Relaxed structures from a DFT study of As on Ga's site in Ga2O3 (C2/m)

They can include metastable forms and reference structures, such as a clean host or a free molecule. Learned potentials proposed many of the starting structures, and made any amorphous part.

A periodic cell (AsGa31O48, charge +2), relaxed in r2SCAN:
80
Lattice="7.5168 1.5199 -5.6385 -6.1282 7.5993 -0.0024 4.7396 7.5993 5.6432" pbc="T T T"
O 3.434 6.087 -5.306
Ga 5.228 3.035 -4.613
Ga 5.328 6.076 -4.602
O 7.305 2.946 -4.224
O 1.174 7.705 -4.23
Ga 2.152 6.054 -3.973
As 2.094 9.123 -3.961
O 4.979 1.53 -3.431
O 4.997 4.542 -3.45
O 4.96 7.596 -3.443
O 2.569 9.124 -2.329
O 2.573 3.069 -2.237
O 2.567 6.096 -2.204
O 8.708 7.594 -2.185
O 2.565 12.156 -2.19
Ga 5.428 4.552 -1.66
Ga 5.433 7.591 -1.66
Ga 5.433 10.645 -1.668
Ga -0.697 6.09 -1.649
Ga -0.72 9.117 -1.641
O 0.289 4.562 -1.376
O 6.422 6.071 -1.367
O 0.318 7.613 -1.398
O 6.42 9.119 -1.391
O 0.314 10.626 -1.405
O 6.427 12.165 -1.393
Ga 2.197 1.575 -1.109
Ga 2.201 4.562 -1.052
Ga 8.317 9.122 -1.059
Ga 8.323 6.093 -1.026
Ga 2.187 7.544 -0.982
Ga 2.188 10.703 -0.98
O 4.089 4.548 -0.358
O -2.066 6.116 -0.354
O 4.074 7.613 -0.376
O -2.08 9.077 -0.354
O 4.08 10.64 -0.374
O 10.223 9.122 -0.329
O 4.096 13.714 -0.326
O 2.032 3.018 0.334
O 2.036 9.127 0.284
O 8.131 10.641 0.333
O 2.037 6.057 0.358
O 8.126 7.612 0.365
O 2.038 12.185 0.369
O -4.187 7.594 0.492
Ga 3.929 9.124 1.031
Ga -2.203 10.634 1.043
Ga 3.841 15.219 1.039
Ga 3.921 6.069 1.051
Ga -2.13 7.592 1.072
Ga 3.924 12.183 1.06
O -0.291 10.621 1.34
O -0.281 4.547 1.372
O 5.816 6.077 1.4
O -0.247 7.593 1.354
O 5.819 9.123 1.387
O 5.834 12.196 1.359
Ga 6.799 10.652 1.641
Ga 0.766 3.08 1.681
Ga 0.722 6.067 1.686
Ga 6.802 7.601 1.684
Ga 0.732 9.121 1.652
Ga 0.68 12.151 1.652
O 3.544 4.546 2.205
O 3.549 7.604 2.192
O -2.574 9.104 2.193
O 3.57 10.645 2.189
O 3.605 13.721 2.211
O 1.202 9.111 3.422
O 1.207 12.129 3.41
O 1.132 15.198 3.479
Ga 4.025 7.598 3.963
Ga 4.031 10.639 3.967
Ga -2.105 12.158 3.976
O 5.025 9.117 4.307
O -1.1 13.678 4.303
Ga 0.818 13.617 4.532
Ga 0.816 10.622 4.571
O 2.713 10.618 5.301

A periodic cell (AsGa31O48), relaxed in r2SCAN:
80
Lattice="7.5168 1.5199 -5.6385 -6.1282 7.5993 -0.0024 4.7396 7.5993 5.6432" pbc="T T T"
O 3.415 6.067 -5.303
Ga 5.269 3.034 -4.58
Ga 5.297 6.066 -4.607
O 7.187 2.989 -4.19
O 1.183 7.764 -4.194
Ga 8.233 4.538 -3.956
Ga 2.124 6.142 -3.959
As 2.296 9.218 -3.826
O 4.892 7.601 -3.455
O 4.955 1.525 -3.417
O 4.919 4.564 -3.431
O 2.564 3.042 -2.226
O 2.527 6.094 -2.169
O 8.695 7.6 -2.206
O 2.549 12.153 -2.174
O 2.31 9.11 -1.981
Ga 5.389 4.589 -1.657
Ga -0.684 6.057 -1.668
Ga 5.375 7.603 -1.675
Ga -0.663 9.134 -1.657
Ga 5.392 10.622 -1.673
O 0.3 4.537 -1.362
O 6.406 6.101 -1.382
O 6.4 9.107 -1.382
O 6.408 12.131 -1.382
O 0.255 7.581 -1.308
O 0.259 10.691 -1.321
Ga 2.25 1.483 -1.141
Ga 2.193 4.537 -1.042
Ga 8.331 6.095 -1.045
Ga 8.32 9.11 -1.041
Ga 2.14 7.555 -0.921
Ga 2.149 10.687 -0.928
O -2.002 6.007 -0.369
O -2.012 9.154 -0.373
O 4.059 4.572 -0.346
O 4.061 7.606 -0.336
O 10.224 9.117 -0.341
O 4.07 10.651 -0.341
O 4.107 13.704 -0.342
O -3.983 7.553 0.06
O 8.169 7.603 0.328
O 2.021 3.018 0.35
O 2.007 6.06 0.393
O 8.145 10.627 0.359
O 2.036 12.195 0.387
O 2.01 9.13 0.47
Ga -2.227 7.584 0.97
Ga -2.23 10.626 1.034
Ga 3.933 15.237 1.049
Ga 3.898 6.072 1.072
Ga 3.897 9.127 1.083
Ga 3.947 12.184 1.055
O 5.809 9.144 1.35
O -0.314 4.521 1.4
O 5.806 6.067 1.351
O -0.338 7.58 1.396
O -0.329 10.636 1.397
O 5.855 12.22 1.371
Ga 6.792 7.607 1.577
Ga 0.654 6.058 1.681
Ga 0.64 9.107 1.715
Ga 6.803 10.666 1.653
Ga 0.671 12.153 1.66
O 3.539 4.54 2.209
O 3.58 7.592 2.23
O -2.59 9.089 2.185
O 3.596 10.67 2.219
O 3.638 13.714 2.194
O 1.232 15.18 3.294
O 1.187 12.123 3.417
O 1.164 9.108 3.464
Ga 4.06 7.581 4.004
Ga 4.041 10.619 3.996
Ga -2.094 12.139 3.971
O 5.05 9.106 4.273
O -1.084 13.647 4.253
Ga 0.856 13.67 4.496
Ga 0.798 10.629 4.61
O 2.701 10.607 5.299

A periodic cell (AsGa31O48, charge +1, atomic moments summing to 0.9 μB), relaxed in r2SCAN:
80
Lattice="7.5168 1.5199 -5.6385 -6.1282 7.5993 -0.0024 4.7396 7.5993 5.6432" pbc="T T T"
O 3.431 6.079 -5.3
Ga 5.275 3.029 -4.601
Ga 5.322 6.074 -4.606
O 7.291 2.935 -4.215
O 1.185 7.738 -4.219
Ga 8.264 4.56 -3.958
Ga 2.14 6.102 -3.962
As 2.247 9.143 -3.907
O 4.924 7.606 -3.453
O 4.972 1.528 -3.431
O 4.983 4.548 -3.446
O 2.575 3.063 -2.231
O 2.557 6.101 -2.184
O 8.701 7.6 -2.194
O 2.558 12.156 -2.181
O 2.45 9.125 -2.109
Ga 5.414 4.572 -1.659
Ga -0.686 6.078 -1.661
Ga 5.404 7.604 -1.669
Ga -0.688 9.127 -1.656
Ga 5.406 10.635 -1.676
O 0.3 4.555 -1.372
O 6.414 6.092 -1.376
O 0.294 7.601 -1.358
O 6.41 9.12 -1.39
O 0.29 10.658 -1.364
O 6.417 12.147 -1.393
Ga 2.222 1.536 -1.125
Ga 2.202 4.558 -1.046
Ga 8.326 6.095 -1.036
Ga 2.172 7.561 -0.95
Ga 8.318 9.119 -1.048
Ga 2.172 10.692 -0.953
O 4.081 4.563 -0.352
O -2.032 6.069 -0.365
O -2.04 9.116 -0.368
O 4.081 10.653 -0.351
O 4.076 7.61 -0.348
O 10.228 9.123 -0.338
O 4.104 13.71 -0.338
O -4.084 7.587 0.226
O 2.031 3.02 0.336
O 8.152 7.609 0.347
O 8.15 10.636 0.349
O 2.026 6.063 0.374
O 2.027 9.13 0.384
O 2.038 12.191 0.378
Ga -2.173 7.592 1.012
Ga -2.213 10.632 1.034
Ga 3.894 15.227 1.034
Ga 3.916 6.074 1.06
Ga 3.922 9.13 1.058
Ga 3.941 12.185 1.055
O -0.29 4.53 1.384
O 5.817 6.073 1.381
O -0.29 7.587 1.377
O 5.824 9.135 1.372
O -0.309 10.628 1.372
O 5.851 12.21 1.366
Ga 6.805 7.603 1.636
Ga 6.81 10.661 1.647
Ga 0.694 6.062 1.683
Ga 0.691 9.114 1.687
Ga 0.68 12.151 1.661
O 3.544 4.544 2.204
O 3.565 7.601 2.209
O -2.603 9.094 2.183
O 3.583 10.662 2.204
O 3.626 13.721 2.2
O 1.187 9.113 3.446
O 1.197 12.128 3.422
O 1.191 15.189 3.393
Ga 4.043 7.59 3.979
Ga 4.041 10.634 3.98
Ga -2.098 12.149 3.971
O 5.039 9.114 4.28
O -1.092 13.663 4.276
Ga 0.831 13.648 4.526
Ga 0.807 10.625 4.597
O 2.717 10.613 5.303

A periodic cell (AsGa31O48, charge +2), relaxed in r2SCAN:
80
Lattice="7.5168 1.5199 -5.6385 -6.1282 7.5993 -0.0024 4.7396 7.5993 5.6432" pbc="T T T"
O 3.449 6.121 -5.292
Ga 5.302 3.033 -4.601
Ga 5.31 6.027 -4.613
O 7.216 3.032 -4.273
O 1.091 7.604 -4.269
Ga 8.209 4.555 -3.98
Ga 2.089 6.082 -3.987
Ga 2.057 9.118 -3.933
O 5.022 7.72 -3.497
O 4.932 1.513 -3.434
O 4.94 4.562 -3.438
O 2.598 3.042 -2.197
O 2.595 6.091 -2.217
O 8.67 7.606 -2.217
O 2.588 9.124 -2.191
O 2.574 12.147 -2.215
Ga 5.416 4.552 -1.664
Ga -0.657 6.082 -1.69
Ga -0.674 9.098 -1.689
Ga 5.442 7.611 -1.63
Ga 5.435 10.622 -1.625
O 0.299 4.555 -1.359
O 6.415 6.08 -1.424
O 0.316 7.595 -1.361
O 6.438 9.118 -1.39
O 0.276 10.627 -1.364
O 6.415 12.153 -1.415
Ga 2.175 1.545 -1.081
Ga 2.216 4.574 -1.056
Ga 8.33 6.076 -1.048
Ga 2.224 7.599 -1.044
Ga 8.339 9.114 -1.032
Ga 2.196 10.641 -1.035
O 4.099 7.6 -0.353
O 4.088 10.63 -0.355
O 4.088 4.554 -0.347
O -2.011 6.203 -0.303
O -2.013 8.991 -0.296
O 10.211 9.119 -0.346
O 4.082 13.678 -0.346
O 8.16 10.651 0.346
O 2.025 12.154 0.343
O 2.062 2.995 0.364
O 2.026 6.084 0.352
O 8.151 7.594 0.353
O 2.021 9.103 0.357
O -3.988 7.596 0.455
As -2.192 7.598 1.011
Ga -2.205 10.691 1.043
Ga 3.916 12.156 1.045
Ga 3.912 15.194 1.035
Ga 3.922 6.087 1.06
Ga 3.923 9.121 1.062
O -0.385 7.594 1.334
O -0.316 4.555 1.354
O 5.829 6.082 1.386
O 5.835 9.125 1.389
O -0.32 10.641 1.375
O 5.834 12.164 1.373
Ga 0.705 6.053 1.656
Ga 6.83 7.603 1.676
Ga 0.698 9.139 1.654
Ga 6.836 10.645 1.667
Ga 0.702 12.163 1.656
O -2.495 8.992 2.146
O 3.539 4.557 2.216
O 3.554 7.599 2.207
O 3.556 10.641 2.204
O 3.547 13.68 2.211
O 1.157 9.098 3.417
O 1.197 12.153 3.435
O 1.154 15.198 3.471
Ga 4.018 7.599 3.978
Ga 4.038 10.634 3.971
Ga -2.108 12.161 3.987
O 5.029 9.11 4.294
O -1.105 13.682 4.289
Ga 0.813 10.621 4.577
Ga 0.785 13.65 4.553
O 2.699 10.647 5.275

A periodic cell (AsGa31O48), relaxed in r2SCAN:
80
Lattice="7.5168 1.5199 -5.6385 -6.1282 7.5993 -0.0024 4.7396 7.5993 5.6432" pbc="T T T"
O 3.408 6.058 -5.29
Ga 5.302 3.026 -4.605
Ga 5.317 6.041 -4.627
O 7.204 3.047 -4.265
O 1.07 7.58 -4.254
Ga 8.215 4.556 -3.978
Ga 2.08 6.067 -3.988
Ga 2.047 9.111 -3.993
O 4.95 1.508 -3.454
O 4.943 4.549 -3.445
O 4.938 7.549 -3.403
O 2.544 3.049 -2.227
O 2.545 6.081 -2.214
O 8.735 7.572 -2.178
O 2.557 9.105 -2.224
O 2.585 12.15 -2.212
Ga 5.432 4.545 -1.676
Ga -0.698 6.054 -1.69
Ga -0.698 9.128 -1.69
Ga 5.441 7.572 -1.627
Ga 5.442 10.633 -1.631
O 0.306 4.542 -1.392
O 6.441 6.058 -1.378
O 6.432 9.103 -1.387
O 0.319 10.637 -1.402
O 6.427 12.152 -1.379
O 0.263 7.592 -1.335
Ga 2.199 1.529 -1.063
Ga 2.207 4.556 -1.062
Ga 2.192 7.593 -1.056
Ga 8.345 9.109 -1.051
Ga 2.216 10.63 -1.063
Ga 8.343 6.06 -1.036
O 4.101 4.584 -0.369
O -2.056 5.891 -0.447
O 4.09 7.597 -0.354
O 10.228 9.108 -0.353
O -2.052 9.288 -0.441
O 4.096 10.625 -0.352
O 4.098 13.66 -0.355
O 2.049 6.067 0.337
O -4.19 7.595 0.303
O 8.163 7.592 0.349
O 2.05 9.119 0.333
O 8.154 10.624 0.349
O 2.033 12.147 0.345
O 2.025 3.048 0.351
Ga 3.932 6.086 1.035
Ga 3.93 9.113 1.042
Ga -2.2 10.667 1.007
Ga 3.912 12.147 1.043
Ga 3.918 15.187 1.031
As -2.164 7.593 1.08
O -0.292 4.564 1.388
O 5.837 6.088 1.366
O 5.834 9.106 1.365
O -0.291 10.622 1.36
O 5.818 12.15 1.36
O -0.179 7.594 1.495
Ga 0.689 12.155 1.644
Ga 0.772 6.043 1.685
Ga 6.848 7.598 1.671
Ga 0.771 9.147 1.683
Ga 6.819 10.635 1.651
O 3.569 4.56 2.189
O 3.552 7.596 2.199
O -2.573 9.148 2.23
O 3.548 10.628 2.199
O 3.552 13.67 2.188
O 1.137 12.135 3.415
O 1.194 15.193 3.437
O 1.208 9.124 3.458
Ga 4.039 7.59 3.973
Ga 4.032 10.632 3.973
Ga -2.097 12.146 3.964
O 5.033 9.114 4.242
O -1.101 13.664 4.25
Ga 0.814 10.635 4.598
Ga 0.811 13.659 4.575
O 2.704 10.608 5.287

A periodic cell (AsGa31O48, charge +1, atomic moments summing to 0.9 μB), relaxed in r2SCAN:
80
Lattice="7.5168 1.5199 -5.6385 -6.1282 7.5993 -0.0024 4.7396 7.5993 5.6432" pbc="T T T"
O 3.427 6.082 -5.294
Ga 5.302 3.029 -4.607
Ga 5.318 6.033 -4.631
O 7.209 3.039 -4.274
O 1.078 7.586 -4.264
Ga 8.214 4.553 -3.981
Ga 2.085 6.07 -3.991
Ga 2.044 9.112 -3.963
O 4.943 1.51 -3.449
O 4.944 4.559 -3.447
O 4.982 7.636 -3.449
O 2.574 3.042 -2.216
O 2.571 6.083 -2.219
O 8.705 7.587 -2.2
O 2.568 9.11 -2.209
O 2.584 12.145 -2.216
Ga 5.426 4.547 -1.675
Ga -0.682 6.062 -1.695
Ga -0.688 9.112 -1.693
Ga 5.442 7.591 -1.626
Ga 5.439 10.626 -1.628
O 0.304 4.543 -1.383
O 6.429 6.067 -1.402
O 6.436 9.109 -1.389
O 0.3 10.631 -1.39
O 6.422 12.151 -1.401
O 0.283 7.589 -1.349
Ga 2.193 1.534 -1.073
Ga 2.211 4.562 -1.063
Ga 2.203 7.591 -1.053
Ga 2.206 10.633 -1.052
Ga 8.338 6.066 -1.047
Ga 8.342 9.109 -1.043
O 4.096 4.565 -0.363
O -2.034 6.026 -0.38
O 4.092 7.594 -0.357
O 10.219 9.111 -0.353
O -2.033 9.155 -0.374
O 4.092 10.624 -0.356
O 4.09 13.666 -0.356
O 2.037 6.071 0.342
O 8.158 7.59 0.349
O 2.035 9.108 0.342
O 8.159 10.636 0.344
O 2.031 12.148 0.34
O 2.042 3.022 0.353
O -4.091 7.592 0.384
Ga 3.928 6.084 1.042
Ga 3.926 9.112 1.048
Ga -2.2 10.674 1.015
Ga 3.915 12.148 1.04
Ga 3.915 15.187 1.03
As -2.189 7.591 1.059
O -0.302 4.557 1.371
O 5.834 6.081 1.374
O -0.286 7.59 1.417
O 5.835 9.11 1.374
O -0.303 10.63 1.366
O 5.826 12.151 1.361
Ga 0.699 12.157 1.648
Ga 0.738 6.048 1.669
Ga 6.841 7.596 1.673
Ga 0.733 9.137 1.664
Ga 6.828 10.635 1.655
O 3.558 4.553 2.196
O 3.554 7.593 2.2
O -2.537 9.063 2.189
O 3.554 10.629 2.199
O 3.55 13.67 2.193
O 1.183 9.107 3.434
O 1.172 12.141 3.422
O 1.176 15.191 3.454
Ga 4.029 7.591 3.972
Ga 4.039 10.626 3.968
Ga -2.102 12.152 3.97
O 5.036 9.106 4.266
O -1.1 13.67 4.269
Ga 0.814 10.624 4.583
Ga 0.801 13.649 4.564
O 2.702 10.625 5.275

A periodic cell (AsGa63O96, charge +2), relaxed in r2SCAN:
160
Lattice="0 -12.1589 0 10.8679 0 5.6456 -2.7772 -6.0795 11.2817" pbc="T T T"
O -0.278 -10.645 1.359
O -0.281 -7.603 1.366
O -0.281 -4.554 1.366
O -0.278 -1.513 1.36
Ga 0.675 -12.159 1.719
Ga 0.705 -9.119 1.666
Ga 0.706 -6.078 1.666
Ga 0.704 -3.038 1.668
O 3.637 -10.766 2.151
O 3.551 -7.609 2.217
O 3.551 -4.549 2.217
O 3.636 -1.392 2.151
O 1.218 -9.136 3.429
O 1.192 -6.081 3.437
O 1.218 -3.026 3.43
O 1.219 -12.161 3.453
Ga 4.048 -10.657 4.018
Ga 4.037 -7.597 3.995
Ga 4.037 -4.564 3.993
Ga 4.047 -1.503 4.018
O 5.053 -12.16 4.244
O 5.025 -9.134 4.223
O 5.025 -3.027 4.223
O 5.037 -6.08 4.265
Ga 0.816 -13.683 4.609
Ga 6.955 -12.16 4.615
Ga 0.815 -10.64 4.607
Ga 6.944 -9.122 4.597
Ga 0.83 -7.604 4.593
Ga 6.952 -6.081 4.596
Ga 0.83 -4.559 4.594
Ga 6.944 -3.041 4.598
O 2.709 -13.677 5.286
O 8.829 -12.161 5.293
O 2.709 -10.641 5.286
O 8.829 -9.128 5.288
O 2.711 -7.6 5.301
O 8.838 -6.081 5.289
O 2.711 -4.561 5.301
O 8.829 -3.034 5.289
O 0.65 -12.16 5.998
O 6.771 -10.638 5.99
O 0.658 -9.123 5.992
O 6.777 -7.604 5.989
O 0.656 -6.081 6.001
O 6.777 -4.557 5.989
O 0.659 -3.039 5.994
O 6.771 -1.522 5.99
Ga 2.531 -12.16 6.697
Ga 8.662 -10.638 6.693
Ga 2.538 -9.116 6.692
Ga 8.668 -7.601 6.691
Ga 2.537 -6.08 6.685
Ga 8.668 -4.561 6.691
Ga 2.539 -3.045 6.692
Ga 8.661 -1.523 6.694
O -1.677 -13.684 7.029
O 4.444 -12.156 7.005
O -1.678 -10.632 7.029
O 4.444 -9.113 7.016
O -1.672 -7.596 7.047
O 4.442 -6.078 7.035
O -1.672 -4.56 7.048
O 4.445 -3.042 7.016
Ga -0.671 -15.197 7.303
Ga 5.441 -13.676 7.31
Ga -0.686 -12.157 7.302
Ga 5.441 -10.635 7.31
Ga -0.672 -9.117 7.301
Ga 5.451 -7.596 7.305
Ga -0.67 -6.078 7.31
Ga 5.451 -4.558 7.305
O 2.177 -13.684 7.847
O 8.313 -12.16 7.848
O 2.176 -10.637 7.847
O 8.311 -9.122 7.848
O 8.31 -3.04 7.849
O 2.16 -7.594 7.862
O 8.315 -6.081 7.85
O 2.161 -4.567 7.862
O -0.167 -15.206 9.086
O 5.91 -13.682 9.084
O -0.192 -12.159 9.076
O 5.911 -10.639 9.084
O -0.169 -9.113 9.085
O 5.913 -7.605 9.085
O -0.229 -6.081 9.119
O 5.915 -4.556 9.085
Ga 2.66 -13.68 9.615
Ga 8.773 -12.164 9.628
Ga 2.659 -10.643 9.615
Ga 8.782 -9.124 9.625
Ga 2.701 -7.586 9.599
Ga 8.8 -6.085 9.623
Ga 2.701 -4.576 9.6
Ga 8.782 -3.045 9.625
O 3.635 -15.207 9.939
O 9.784 -13.681 9.905
O 3.646 -12.161 9.916
O 9.784 -10.646 9.904
O 3.635 -9.115 9.937
O 9.792 -7.61 9.913
O 3.673 -6.081 9.943
O 9.792 -4.558 9.914
Ga -0.601 -16.692 10.201
Ga 5.566 -15.198 10.244
Ga -0.56 -13.672 10.226
Ga 5.56 -12.161 10.243
Ga -0.561 -10.648 10.226
Ga 5.565 -9.124 10.243
Ga -0.602 -7.628 10.201
Ga 5.593 -6.081 10.234
O 7.448 -15.209 10.94
O 1.322 -13.694 10.932
O 7.443 -12.162 10.941
O 1.321 -10.624 10.932
O 7.447 -9.115 10.939
O 7.461 -6.082 10.938
O 1.35 -16.855 10.986
O 1.349 -7.467 10.988
O -0.699 -15.249 11.647
O 5.384 -13.687 11.644
O -0.728 -12.16 11.634
O 5.384 -10.635 11.643
O -0.701 -9.07 11.648
O 5.379 -7.587 11.647
O 5.379 -4.575 11.647
O -0.63 -6.079 11.743
Ga 1.156 -15.148 12.326
Ga 7.278 -13.683 12.339
Ga 1.142 -12.158 12.338
Ga 7.277 -10.64 12.339
Ga 1.155 -9.169 12.325
Ga 7.287 -7.602 12.337
As 1.164 -6.079 12.294
Ga 7.287 -4.563 12.338
O 2.97 -6.081 12.628
O 3.035 -15.204 12.66
O 3.042 -12.159 12.661
O 3.035 -9.114 12.657
Ga 4.064 -16.697 12.945
Ga 4.053 -13.673 12.947
Ga 4.052 -10.644 12.947
Ga 4.065 -7.623 12.946
O 6.914 -15.208 13.497
O 6.921 -12.162 13.5
O 6.914 -9.116 13.497
O 6.914 -6.082 13.492
O 4.508 -16.736 14.709
O 4.52 -13.687 14.717
O 4.519 -10.633 14.717
O 4.507 -7.585 14.709
Ga 7.386 -15.201 15.268
Ga 7.405 -12.165 15.271
Ga 7.385 -9.127 15.268
Ga 7.373 -6.085 15.261
O 8.385 -16.731 15.577
O 8.407 -13.692 15.559
O 8.406 -10.636 15.558
O 8.384 -7.597 15.577

A periodic cell (AsGa63O96), relaxed in r2SCAN:
160
Lattice="0 -12.1589 0 10.8679 0 5.6456 -2.7772 -6.0795 11.2817" pbc="T T T"
O -0.319 -10.622 1.398
O -0.311 -7.591 1.398
O -0.311 -4.561 1.398
O -0.319 -1.531 1.398
Ga 0.659 -12.155 1.659
Ga 0.691 -9.109 1.665
Ga 0.693 -6.076 1.664
Ga 0.69 -3.043 1.667
O 3.595 -10.652 2.233
O 3.578 -7.607 2.194
O 3.579 -4.554 2.194
O 3.598 -1.508 2.233
O 1.188 -12.16 3.425
O 1.189 -9.125 3.435
O 1.192 -6.08 3.433
O 1.188 -3.036 3.436
Ga 4.055 -10.635 4.036
Ga 4.039 -7.603 3.969
Ga 4.039 -4.563 3.97
Ga 4.056 -1.525 4.036
O 5.051 -12.16 4.28
O 5.046 -9.115 4.27
O 5.033 -6.083 4.264
O 5.044 -3.048 4.268
Ga 0.815 -13.677 4.59
Ga 6.967 -12.161 4.615
Ga 0.817 -10.643 4.589
Ga 6.952 -9.107 4.625
Ga 0.825 -7.602 4.589
Ga 6.94 -6.082 4.603
Ga 0.825 -4.56 4.59
Ga 6.95 -3.056 4.625
O 2.697 -13.676 5.3
O 8.841 -12.161 5.311
O 2.698 -10.642 5.3
O 8.832 -9.108 5.314
O 2.708 -7.604 5.279
O 8.814 -6.08 5.308
O 2.708 -4.555 5.279
O 8.831 -3.053 5.314
O 0.642 -12.159 5.995
O 6.771 -10.641 6.014
O 0.644 -9.122 5.992
O 6.764 -7.6 6.003
O 0.657 -6.08 5.991
O 6.763 -4.56 6.003
O 0.643 -3.037 5.993
O 6.77 -1.518 6.014
Ga 2.516 -12.159 6.71
Ga 8.65 -10.636 6.707
Ga 2.525 -9.12 6.693
Ga 8.654 -7.596 6.704
Ga 2.54 -6.078 6.676
Ga 8.654 -4.562 6.704
Ga 2.524 -3.037 6.692
Ga 8.648 -1.524 6.708
O -1.7 -13.669 6.994
O 4.43 -12.155 7.023
O -1.7 -10.641 6.993
O 4.438 -9.123 7.014
O -1.677 -7.585 7.012
O 4.439 -6.076 7.022
O -1.676 -4.568 7.011
O 4.438 -3.028 7.015
Ga -0.706 -15.187 7.288
Ga 5.436 -13.669 7.319
Ga -0.702 -12.154 7.299
Ga 5.436 -10.639 7.319
Ga -0.706 -9.123 7.287
Ga 5.429 -7.599 7.308
Ga -0.66 -6.076 7.316
Ga 5.429 -4.551 7.308
O 2.185 -7.597 7.834
O 2.185 -4.561 7.833
O 2.16 -13.682 7.856
O 8.295 -12.159 7.86
O 2.159 -10.636 7.855
O 8.279 -9.113 7.862
O 8.286 -6.079 7.862
O 8.278 -3.047 7.863
O -0.283 -15.171 9.063
O 5.936 -13.673 9.082
O -0.241 -12.157 9.073
O 5.936 -10.644 9.082
O -0.283 -9.145 9.063
O 5.896 -7.591 9.082
O -0.19 -6.079 9.089
O 5.897 -4.567 9.082
Ga 2.654 -13.679 9.625
Ga 8.77 -12.164 9.631
Ga 2.654 -10.645 9.625
Ga 8.785 -9.125 9.625
Ga 2.665 -7.625 9.605
Ga 8.784 -6.085 9.629
Ga 2.665 -4.536 9.604
Ga 8.786 -3.045 9.626
O 3.676 -15.183 9.896
O 9.78 -13.68 9.906
O 3.658 -12.162 9.899
O 9.78 -10.646 9.905
O 3.675 -9.139 9.892
O 9.785 -7.604 9.91
O 9.785 -4.565 9.91
O 3.606 -6.08 9.969
Ga -0.58 -16.704 10.231
Ga 5.573 -15.196 10.235
Ga -0.6 -13.671 10.232
Ga 5.561 -12.16 10.242
Ga -0.601 -10.644 10.233
Ga 5.571 -9.123 10.234
Ga -0.579 -7.613 10.232
Ga 5.543 -6.079 10.244
O 1.295 -16.478 10.816
O 1.295 -7.839 10.819
O 7.452 -15.203 10.931
O 1.313 -13.64 10.921
O 7.44 -12.16 10.936
O 1.312 -10.679 10.92
O 7.452 -9.118 10.931
O 7.445 -6.08 10.93
O -0.758 -15.18 11.649
O 5.389 -13.679 11.64
O -0.758 -12.159 11.636
O 5.388 -10.642 11.639
O 5.407 -7.608 11.631
O -0.837 -6.079 11.597
O 5.407 -4.555 11.631
O -0.757 -9.137 11.651
Ga 1.165 -15.165 12.276
Ga 7.263 -13.677 12.335
Ga 1.145 -12.16 12.313
Ga 7.263 -10.64 12.334
Ga 1.166 -9.155 12.277
Ga 7.291 -7.595 12.328
Ga 7.292 -4.567 12.329
As 1.224 -6.081 12.396
O 3.075 -15.213 12.679
O 3.06 -12.161 12.662
O 3.076 -9.11 12.671
O 3.186 -6.083 12.83
Ga 4.146 -16.685 12.994
Ga 4.059 -13.678 12.954
Ga 4.058 -10.645 12.953
Ga 4.145 -7.639 12.994
O 6.902 -15.204 13.486
O 6.893 -12.159 13.491
O 6.902 -9.115 13.487
O 6.901 -6.081 13.492
O 4.538 -13.676 14.729
O 4.534 -10.644 14.728
O 4.58 -16.7 14.772
O 4.577 -7.624 14.772
Ga 7.37 -15.202 15.264
Ga 7.355 -12.162 15.268
Ga 7.369 -9.123 15.265
Ga 7.389 -6.084 15.27
O 8.375 -16.716 15.543
O 8.376 -7.61 15.544
O 8.355 -13.675 15.559
O 8.355 -10.648 15.561
